Relaxed structures: ScRhPt2

In ScRhPt2, one Sc atom in 8 was replaced by Mg or W. All runs used one cell of 32 atoms, in which the atoms and the lattice relaxed.

ScRhPt2 (P4/mmm), relaxed in PBEsol (our DFT code):
{"group": "P4/mmm", "cell": {"a": 3.898, "c": 3.971}, "sites": [["Pt", "2e", 0, 0.5, 0.5], ["Rh", "1c", 0.5, 0.5, 0], ["Sc", "1a", 0, 0, 0]]}

ScRhPt2 (P4/mmm), relaxed in SOGGA11 (VASP):
{"group": "P4/mmm", "cell": {"a": 3.94, "c": 4.02}, "sites": [["Pt", "2e", 0, 0.5, 0.5], ["Rh", "1c", 0.5, 0.5, 0], ["Sc", "1a", 0, 0, 0]]}

ScRhPt2 (P4/mmm), relaxed in r2SCAN+SOC (our DFT code):
{"group": "P4/mmm", "cell": {"a": 3.919, "c": 4.0}, "sites": [["Pt", "2e", 0, 0.5, 0.5], ["Rh", "1c", 0.5, 0.5, 0], ["Sc", "1a", 0, 0, 0]]}

ScRhPt2 (P4/mmm), relaxed in HSE06 (our DFT code):
{"group": "P4/mmm", "cell": {"a": 3.907, "c": 4.0}, "sites": [["Pt", "2e", 0, 0.5, 0.5], ["Rh", "1c", 0.5, 0.5, 0], ["Sc", "1a", 0, 0, 0]]}

Mg substituting for Sc in ScRhPt2 (P4/mmm), 1 in 8, relaxed in r2SCAN (our DFT code):
{"group": "I4/mmm", "cell": {"a": 11.09, "c": 7.975}, "sites": [["Mg", "2a", 0, 0, 0], ["Pt", "16k", 0.1251, 0.3749, 0.25], ["Pt", "16m", 0.1244, 0.1244, 0.2482], ["Rh", "8i", 0, 0.2498, 0], ["Rh", "8j", 0, 0.2492, 0.5], ["Sc", "2b", 0, 0, 0.5], ["Sc", "4c", 0, 0.5, 0], ["Sc", "8h", 0.2488, 0.2488, 0.5]]}

Mg substituting for Sc in ScRhPt2 (P4/mmm), 1 in 8, relaxed in PBEsol (our DFT code):
{"group": "I4/mmm", "cell": {"a": 11.019, "c": 7.923}, "sites": [["Mg", "2a", 0, 0, 0], ["Pt", "16k", 0.1251, 0.3749, 0.25], ["Pt", "16m", 0.1246, 0.1246, 0.2487], ["Rh", "8i", 0, 0.2499, 0], ["Rh", "8j", 0, 0.2493, 0.5], ["Sc", "2b", 0, 0, 0.5], ["Sc", "4c", 0, 0.5, 0], ["Sc", "8h", 0.2489, 0.2489, 0.5]]}

Mg substituting for Sc in ScRhPt2 (P4/mmm), 1 in 8, relaxed in SOGGA11 (VASP):
{"group": "I4/mmm", "cell": {"a": 11.13, "c": 8.018}, "sites": [["Mg", "2a", 0, 0, 0], ["Pt", "16k", 0.1251, 0.3749, 0.25], ["Pt", "16m", 0.1244, 0.1244, 0.2481], ["Rh", "8i", 0, 0.2494, 0], ["Rh", "8j", 0, 0.2493, 0.5], ["Sc", "2b", 0, 0, 0.5], ["Sc", "4c", 0, 0.5, 0], ["Sc", "8h", 0.2487, 0.2487, 0.5]]}

Mg substituting for Sc in ScRhPt2 (P4/mmm), 1 in 8, relaxed in r2SCAN+SOC (our DFT code):
{"group": "I4/mmm", "cell": {"a": 11.075, "c": 7.98}, "sites": [["Mg", "2a", 0, 0, 0], ["Pt", "16k", 0.1251, 0.3749, 0.25], ["Pt", "16m", 0.1244, 0.1244, 0.2483], ["Rh", "8i", 0, 0.2496, 0], ["Rh", "8j", 0, 0.2492, 0.5], ["Sc", "2b", 0, 0, 0.5], ["Sc", "4c", 0, 0.5, 0], ["Sc", "8h", 0.2488, 0.2488, 0.5]]}

Mg substituting for Sc in ScRhPt2 (P4/mmm), 1 in 8, relaxed in HSE06 (our DFT code):
{"group": "I4/mmm", "cell": {"a": 11.042, "c": 7.975}, "sites": [["Mg", "2a", 0, 0, 0], ["Pt", "16k", 0.1252, 0.3748, 0.25], ["Pt", "16m", 0.1244, 0.1244, 0.2483], ["Rh", "8i", 0, 0.2499, 0], ["Rh", "8j", 0, 0.2493, 0.5], ["Sc", "2b", 0, 0, 0.5], ["Sc", "4c", 0, 0.5, 0], ["Sc", "8h", 0.2488, 0.2488, 0.5]]}

W substituting for Sc in ScRhPt2 (P4/mmm), 1 in 8, relaxed in r2SCAN (our DFT code):
{"group": "I4/mmm", "cell": {"a": 11.07, "c": 7.99}, "sites": [["Pt", "16k", 0.1252, 0.3748, 0.25], ["Pt", "16m", 0.1234, 0.1234, 0.2459], ["Rh", "8i", 0, 0.2439, 0], ["Rh", "8j", 0, 0.249, 0.5], ["Sc", "2b", 0, 0, 0.5], ["Sc", "4c", 0, 0.5, 0], ["Sc", "8h", 0.249, 0.249, 0.5], ["W", "2a", 0, 0, 0]]}

W substituting for Sc in ScRhPt2 (P4/mmm), 1 in 8, relaxed in PBEsol (our DFT code):
{"group": "I4/mmm", "cell": {"a": 11.001, "c": 7.937}, "sites": [["Pt", "16k", 0.1252, 0.3748, 0.25], ["Pt", "16m", 0.1235, 0.1235, 0.246], ["Rh", "8i", 0, 0.2447, 0], ["Rh", "8j", 0, 0.2491, 0.5], ["Sc", "2b", 0, 0, 0.5], ["Sc", "4c", 0, 0.5, 0], ["Sc", "8h", 0.2491, 0.2491, 0.5], ["W", "2a", 0, 0, 0]]}

W substituting for Sc in ScRhPt2 (P4/mmm), 1 in 8, relaxed in SOGGA11 (VASP):
{"group": "I4/mmm", "cell": {"a": 11.11, "c": 8.033}, "sites": [["Pt", "16k", 0.1251, 0.3749, 0.25], ["Pt", "16m", 0.1233, 0.1233, 0.2457], ["Rh", "8i", 0, 0.2425, 0], ["Rh", "8j", 0, 0.2493, 0.5], ["Sc", "2b", 0, 0, 0.5], ["Sc", "4c", 0, 0.5, 0], ["Sc", "8h", 0.2489, 0.2489, 0.5], ["W", "2a", 0, 0, 0]]}

W substituting for Sc in ScRhPt2 (P4/mmm), 1 in 8, relaxed in r2SCAN+SOC (our DFT code):
{"group": "I4/mmm", "cell": {"a": 11.06, "c": 7.99}, "sites": [["Pt", "16k", 0.1252, 0.3748, 0.25], ["Pt", "16m", 0.1234, 0.1234, 0.2456], ["Rh", "8i", 0, 0.2442, 0], ["Rh", "8j", 0, 0.2491, 0.5], ["Sc", "2b", 0, 0, 0.5], ["Sc", "4c", 0, 0.5, 0], ["Sc", "8h", 0.2489, 0.2489, 0.5], ["W", "2a", 0, 0, 0]]}

W substituting for Sc in ScRhPt2 (P4/mmm), 1 in 8, relaxed in HSE06 (our DFT code):
{"group": "I4/mmm", "cell": {"a": 11.027, "c": 7.981}, "sites": [["Pt", "16k", 0.1251, 0.3749, 0.25], ["Pt", "16m", 0.1234, 0.1234, 0.2455], ["Rh", "8i", 0, 0.2433, 0], ["Rh", "8j", 0, 0.2489, 0.5], ["Sc", "2b", 0, 0, 0.5], ["Sc", "4c", 0, 0.5, 0], ["Sc", "8h", 0.2489, 0.2489, 0.5], ["W", "2a", 0, 0, 0]]}
